Relaxed structures: LuFeNO

In LuFeNO, every O atom was replaced by S or Se. Each began in the structure of LuFeNO, and the atoms and the lattice relaxed within its symmetry.

LuFeNO (P4/mmm), spin-polarized, relaxed in r2SCAN (our DFT code):
{"group": "P4/mmm", "cell": {"a": 3.31, "c": 4.315}, "sites": [["Fe", "1d", 0.5, 0.5, 0.5], ["Lu", "1a", 0, 0, 0], ["N", "1c", 0.5, 0.5, 0], ["O", "1b", 0, 0, 0.5]]}

LuFeNO (P4/mmm), spin-polarized, relaxed in OFR2 (VASP):
{"group": "P4/mmm", "cell": {"a": 3.286, "c": 4.294}, "sites": [["Fe", "1d", 0.5, 0.5, 0.5], ["Lu", "1a", 0, 0, 0], ["N", "1c", 0.5, 0.5, 0], ["O", "1b", 0, 0, 0.5]]}

LuFeNO (P4/mmm), spin-polarized, relaxed in HSEsol (our DFT code):
{"group": "P4/mmm", "cell": {"a": 3.31, "c": 4.299}, "sites": [["Fe", "1d", 0.5, 0.5, 0.5], ["Lu", "1a", 0, 0, 0], ["N", "1c", 0.5, 0.5, 0], ["O", "1b", 0, 0, 0.5]]}

LuFeNO (P4/mmm), spin-polarized, relaxed in HSE06 (our DFT code):
{"group": "P4/mmm", "cell": {"a": 3.344, "c": 4.329}, "sites": [["Fe", "1d", 0.5, 0.5, 0.5], ["Lu", "1a", 0, 0, 0], ["N", "1c", 0.5, 0.5, 0], ["O", "1b", 0, 0, 0.5]]}

LuFeNS (P4/mmm), spin-polarized, not the ground state, unstable to distortion according to a learned potential, relaxed in PBEsol (our DFT code):
{"group": "P4/mmm", "cell": {"a": 3.289, "c": 5.145}, "sites": [["Fe", "1d", 0.5, 0.5, 0.5], ["Lu", "1a", 0, 0, 0], ["N", "1c", 0.5, 0.5, 0], ["S", "1b", 0, 0, 0.5]]}

LuFeNS (P4/mmm), spin-polarized, not the ground state, unstable to distortion according to a learned potential, relaxed in OFR2 (VASP):
{"group": "P4/mmm", "cell": {"a": 3.306, "c": 5.192}, "sites": [["Fe", "1d", 0.5, 0.5, 0.5], ["Lu", "1a", 0, 0, 0], ["N", "1c", 0.5, 0.5, 0], ["S", "1b", 0, 0, 0.5]]}

LuFeNSe (P4/mmm), spin-polarized, not the ground state, unstable to distortion according to a learned potential, relaxed in PBEsol (our DFT code):
{"group": "P4/mmm", "cell": {"a": 3.36, "c": 5.42}, "sites": [["Fe", "1d", 0.5, 0.5, 0.5], ["Lu", "1a", 0, 0, 0], ["N", "1c", 0.5, 0.5, 0], ["Se", "1b", 0, 0, 0.5]]}

LuFeNSe (P4/mmm), spin-polarized, not the ground state, unstable to distortion according to a learned potential, relaxed in OFR2 (VASP):
{"group": "P4/mmm", "cell": {"a": 3.376, "c": 5.464}, "sites": [["Fe", "1d", 0.5, 0.5, 0.5], ["Lu", "1a", 0, 0, 0], ["N", "1c", 0.5, 0.5, 0], ["Se", "1b", 0, 0, 0.5]]}
